Relaxed structures: NbSe2

In NbSe2, a fraction x of the Se atoms was replaced by S. Every composition used one cell of 12 atoms with 8 of these sites, and the atoms and the lattice relaxed.

Nb4Se7S (P3m1), relaxed in r2SCAN+D3(BJ):
{"group": "P3m1", "cell": {"a": 6.94, "c": 6.224}, "sites": [["Nb", "1b", "1/3", "2/3", 0.0018], ["Nb", "3d", 0.3382, 0.1691, 0.003], ["S", "1c", "2/3", "1/3", 0.2409], ["Se", "1a", 0, 0, 0.7412], ["Se", "3d", 0.0002, 0.5001, 0.7353], ["Se", "3d", 0.1664, 0.3328, 0.2671]]}

Nb4Se7S (P3m1), relaxed in rVV10:
{"group": "P3m1", "cell": {"a": 7.018, "c": 6.294}, "sites": [["Nb", "1c", "2/3", "1/3", 0.0016], ["Nb", "3d", 0.1639, 0.3279, 0.0033], ["S", "1a", 0, 0, 0.2429], ["Se", "1b", "1/3", "2/3", 0.7388], ["Se", "3d", 0.0006, 0.5003, 0.2702], ["Se", "3d", 0.3334, 0.1667, 0.7321]]}

Nb4Se7S (P3m1), relaxed in r2SCAN+rVV10:
{"group": "P3m1", "cell": {"a": 6.952, "c": 6.254}, "sites": [["Nb", "1c", "2/3", "1/3", 0.0018], ["Nb", "3d", 0.1643, 0.3285, 0.003], ["S", "1a", 0, 0, 0.2398], ["Se", "1b", "1/3", "2/3", 0.7422], ["Se", "3d", 0.0005, 0.5003, 0.2661], ["Se", "3d", 0.3335, 0.1668, 0.7364]]}

Nb4Se7S (P3m1), relaxed in HSE06+D3(BJ):
{"group": "P3m1", "cell": {"a": 6.76, "c": 5.971}, "sites": [["Nb", "1c", "2/3", "1/3", 0.0007], ["Nb", "3d", 0.1643, 0.3287, 0.0033], ["S", "1a", 0, 0, 0.2563], ["Se", "1b", "1/3", "2/3", 0.7273], ["Se", "3d", 0.0006, 0.5003, 0.2808], ["Se", "3d", 0.3329, 0.1664, 0.7211]]}

Nb4Se3S5 (Cm), relaxed in r2SCAN+D3(BJ):
{"group": "Cm", "cell": {"a": 11.815, "b": 6.824, "c": 6.064, "beta": 90.7}, "sites": [["Nb", "2a", 0.0002, 0.5, 0.0019], ["Nb", "2a", 0.4978, 0.5, 0.0035], ["Nb", "4b", 0.2511, 0.2531, 0.0027], ["S", "2a", 0.3346, 0.5, 0.2539], ["S", "4b", 0.0848, 0.2497, 0.2482], ["S", "4b", 0.4155, 0.2498, 0.7546], ["Se", "2a", 0.1646, 0, 0.7275], ["Se", "2a", 0.1649, 0.5, 0.7219], ["Se", "2a", 0.3351, 0, 0.2802]]}

Nb4Se3S5 (Cm), relaxed in r2SCAN+rVV10:
{"group": "Cm", "cell": {"a": 11.838, "b": 6.837, "c": 6.096, "beta": 90.69}, "sites": [["Nb", "2a", 0.0002, 0.5, 0.0019], ["Nb", "2a", 0.4978, 0.5, 0.0035], ["Nb", "4b", 0.2511, 0.253, 0.0027], ["S", "2a", 0.3346, 0.5, 0.2526], ["S", "4b", 0.0849, 0.2497, 0.2471], ["S", "4b", 0.4155, 0.2498, 0.7558], ["Se", "2a", 0.1646, 0, 0.7287], ["Se", "2a", 0.1648, 0.5, 0.7231], ["Se", "2a", 0.3351, 0, 0.279]]}

Nb4Se3S5 (Cm), relaxed in HSE06+D3(BJ):
{"group": "Cm", "cell": {"a": 11.53, "b": 6.663, "c": 5.824, "beta": 90.62}, "sites": [["Nb", "2a", 0.0004, 0.5, 0.0008], ["Nb", "2a", 0.498, 0.5, 0.0038], ["Nb", "4b", 0.2511, 0.2528, 0.0029], ["S", "2a", 0.3346, 0.5, 0.2679], ["S", "4b", 0.0844, 0.2497, 0.262], ["S", "4b", 0.4157, 0.25, 0.7408], ["Se", "2a", 0.1643, 0, 0.7146], ["Se", "2a", 0.165, 0.5, 0.7086], ["Se", "2a", 0.3352, 0, 0.293]]}

Nb4SeS7 (P3m1), relaxed in r2SCAN+D3(BJ):
{"group": "P3m1", "cell": {"a": 6.77, "c": 5.953}, "sites": [["Nb", "1a", 0, 0, 0.002], ["Nb", "3d", 0.004, 0.502, 0.0029], ["S", "1b", "1/3", "2/3", 0.2614], ["S", "3d", 0.1664, 0.3328, 0.7467], ["S", "3d", 0.3335, 0.1668, 0.256], ["Se", "1c", "2/3", "1/3", 0.7198]]}

Nb4SeS7 (P3m1), relaxed in rVV10:
{"group": "P3m1", "cell": {"a": 6.85, "c": 5.998}, "sites": [["Nb", "1a", 0, 0, 0.0019], ["Nb", "3d", 0.0044, 0.5022, 0.0032], ["S", "1b", "1/3", "2/3", 0.264], ["S", "3d", 0.1664, 0.3327, 0.7448], ["S", "3d", 0.3335, 0.1668, 0.2579], ["Se", "1c", "2/3", "1/3", 0.7164]]}

Nb4SeS7 (P3m1), relaxed in r2SCAN+rVV10:
{"group": "P3m1", "cell": {"a": 6.783, "c": 5.986}, "sites": [["Nb", "1a", 0, 0, 0.002], ["Nb", "3d", 0.004, 0.502, 0.0029], ["S", "1b", "1/3", "2/3", 0.2601], ["S", "3d", 0.1664, 0.3328, 0.748], ["S", "3d", 0.3336, 0.1668, 0.2548], ["Se", "1c", "2/3", "1/3", 0.7209]]}

Nb4SeS7 (P3m1), relaxed in HSE06+D3(BJ):
{"group": "P3m1", "cell": {"a": 6.609, "c": 5.725}, "sites": [["Nb", "1b", "1/3", "2/3", 0.0009], ["Nb", "3d", 0.337, 0.1685, 0.0031], ["S", "1c", "2/3", "1/3", 0.2749], ["S", "3d", 0.0006, 0.5003, 0.7331], ["S", "3d", 0.1668, 0.3336, 0.2694], ["Se", "1a", 0, 0, 0.7073]]}
